Relaxed structures: WCrMn4

One point defect at a time was put into WCrMn4: W-on-Mn antisite; Cr-on-W antisite; Mn-on-W antisite. The perfect cell has 24 atoms. Its lattice was held, and the atoms relaxed.

WCrMn4 (F-43m), relaxed in r2SCAN:
{"group": "F-43m", "cell": {"a": 6.527}, "sites": [["Cr", "4d", 0.25, 0.25, 0.75], ["Mn", "16e", 0.1246, 0.1246, 0.3754], ["W", "4a", 0, 0, 0]]}

WCrMn4 (F-43m), relaxed in r2SCAN+rVV10:
{"group": "F-43m", "cell": {"a": 6.512}, "sites": [["Cr", "4d", 0.25, 0.25, 0.75], ["Mn", "16e", 0.1245, 0.1245, 0.3755], ["W", "4a", 0, 0, 0]]}

A neutral W-on-Mn antisite in WCrMn4 (F-43m), 24-atom cell, spin-polarized, relaxed in r2SCAN (doubtful):
{"group": "R3m", "cell": {"a": 9.231, "c": 11.306}, "sites": [["Cr", "3a", 0, 0, 0.2481], ["Cr", "9b", 0.1681, 0.3361, 0.5821], ["Mn", "9b", 0.0014, 0.5007, 0.6242], ["Mn", "9b", 0.0857, 0.1715, 0.7981], ["Mn", "9b", 0.1676, 0.0838, 0.4521], ["Mn", "18c", 0.0836, 0.4155, 0.793], ["W", "3a", 0, 0, 0.0055], ["W", "3a", 0, 0, 0.6249], ["W", "9b", 0.0072, 0.5036, 0.9979]]}

A neutral W-on-Mn antisite in WCrMn4 (F-43m), 24-atom cell, spin-polarized, relaxed in PBEsol:
{"group": "R3m", "cell": {"a": 9.199, "c": 11.267}, "sites": [["Cr", "3a", 0, 0, 0.2479], ["Cr", "9b", 0.1688, 0.3376, 0.584], ["Mn", "9b", 0.0008, 0.5004, 0.6243], ["Mn", "9b", 0.0851, 0.1702, 0.7974], ["Mn", "9b", 0.1702, 0.0851, 0.4521], ["Mn", "18c", 0.0841, 0.4168, 0.792], ["W", "3a", 0, 0, 0.0019], ["W", "3a", 0, 0, 0.624], ["W", "9b", 0.0051, 0.5026, 0.0002]]}

A neutral W-on-Mn antisite in WCrMn4 (F-43m), 24-atom cell, spin-polarized, relaxed in r2SCAN+rVV10 (doubtful):
{"group": "R3m", "cell": {"a": 9.21, "c": 11.28}, "sites": [["Cr", "3a", 0, 0, 0.2481], ["Cr", "9b", 0.1681, 0.3362, 0.5822], ["Mn", "9b", 0.0011, 0.5006, 0.6241], ["Mn", "9b", 0.0857, 0.1714, 0.7981], ["Mn", "9b", 0.1676, 0.0838, 0.452], ["Mn", "18c", 0.0837, 0.4155, 0.793], ["W", "3a", 0, 0, 0.0054], ["W", "3a", 0, 0, 0.6248], ["W", "9b", 0.0069, 0.5035, 0.9981]]}

A neutral Cr-on-W antisite in WCrMn4 (F-43m), 24-atom cell, relaxed in r2SCAN:
{"group": "P-43m", "cell": {"a": 6.527}, "sites": [["Cr", "1a", 0, 0, 0], ["Cr", "4e", 0.2466, 0.2466, 0.7534], ["Mn", "4e", 0.3755, 0.3755, 0.3755], ["Mn", "12i", 0.1228, 0.1228, 0.3717], ["W", "3c", 0, 0.5, 0.5]]}

A neutral Cr-on-W antisite in WCrMn4 (F-43m), 24-atom cell, relaxed in PBEsol:
{"group": "P-43m", "cell": {"a": 6.505}, "sites": [["Cr", "1a", 0, 0, 0], ["Cr", "4e", 0.2465, 0.2465, 0.7535], ["Mn", "4e", 0.3755, 0.3755, 0.3755], ["Mn", "12i", 0.123, 0.123, 0.3718], ["W", "3c", 0, 0.5, 0.5]]}

A neutral Cr-on-W antisite in WCrMn4 (F-43m), 24-atom cell, relaxed in r2SCAN+rVV10:
{"group": "P-43m", "cell": {"a": 6.512}, "sites": [["Cr", "1a", 0, 0, 0], ["Cr", "4e", 0.2466, 0.2466, 0.7534], ["Mn", "4e", 0.3755, 0.3755, 0.3755], ["Mn", "12i", 0.1228, 0.1228, 0.3717], ["W", "3c", 0, 0.5, 0.5]]}

A neutral Mn-on-W antisite in WCrMn4 (F-43m), 24-atom cell, spin-polarized, relaxed in r2SCAN (doubtful):
{"group": "P-43m", "cell": {"a": 6.527}, "sites": [["Cr", "4e", 0.2465, 0.2465, 0.7535], ["Mn", "1a", 0, 0, 0], ["Mn", "4e", 0.3744, 0.3744, 0.3744], ["Mn", "12i", 0.1244, 0.1244, 0.3749], ["W", "3c", 0, 0.5, 0.5]]}

A neutral Mn-on-W antisite in WCrMn4 (F-43m), 24-atom cell, spin-polarized, relaxed in PBEsol:
{"group": "P-43m", "cell": {"a": 6.505}, "sites": [["Cr", "4e", 0.2451, 0.2451, 0.7549], ["Mn", "1a", 0, 0, 0], ["Mn", "4e", 0.3758, 0.3758, 0.3758], ["Mn", "12i", 0.1228, 0.1228, 0.3717], ["W", "3c", 0, 0.5, 0.5]]}

A neutral Mn-on-W antisite in WCrMn4 (F-43m), 24-atom cell, spin-polarized, relaxed in r2SCAN+rVV10 (doubtful):
{"group": "P-43m", "cell": {"a": 6.512}, "sites": [["Cr", "4e", 0.2465, 0.2465, 0.7535], ["Mn", "1a", 0, 0, 0], ["Mn", "4e", 0.3747, 0.3747, 0.3747], ["Mn", "12i", 0.1243, 0.1243, 0.3745], ["W", "3c", 0, 0.5, 0.5]]}
